Crystal record: AuSbO2 (P3m1)

AuSbO2 was built from AuInS2 (P3m1; itself made from MgSe by substitution) by replacing In by Sb, then replacing S by O.

Structure relaxed by PBEsol in the program VASP. Also run on that structure: the hybrid PBE0 (VASP).

Computing times, on virtual CPUs of a shared server
Method | k-points | One run
PBEsol (VASP) | 10×10×7 | 49 s on 1 CPU
PBE0 (VASP) | 6×6×4 | 3.8 min on 6 CPUs
One run is the wall time to compute the 4-atom cell from scratch, at fixed geometry with those k-points, plus any analysis of its bands, orbitals and charges, which differs between methods.

A machine-learned potential finds that this structure, once disturbed, distorts and gains at least 294 meV per atom.

{"space_group": "P3m1 (No. 156)", "abc_angstrom": [3.831, 3.831, 5.118], "angles": [90, 90, 120], "sites": [["O", "1b", 0.3333, 0.6667, 0.9724], ["O", "1a", 0, 0, 0.3267], ["Sb", "1a", 0, 0, 0.9441], ["Au", "1b", 0.3333, 0.6667, 0.5068]]}

Band gap (eV): PBEsol gives 1.34, PBE0 gives 2.99
Formation energy (eV/atom): PBEsol gives −0.391
Volume per atom (Å³): PBEsol gives 16.27

In PBEsol the gap is indirect; the valence edge is mainly Au d and O p; the conduction edge is mainly O p and Au s. The machine-learned potential SevenNet-0 has no result, as it relaxes the parent to another structure.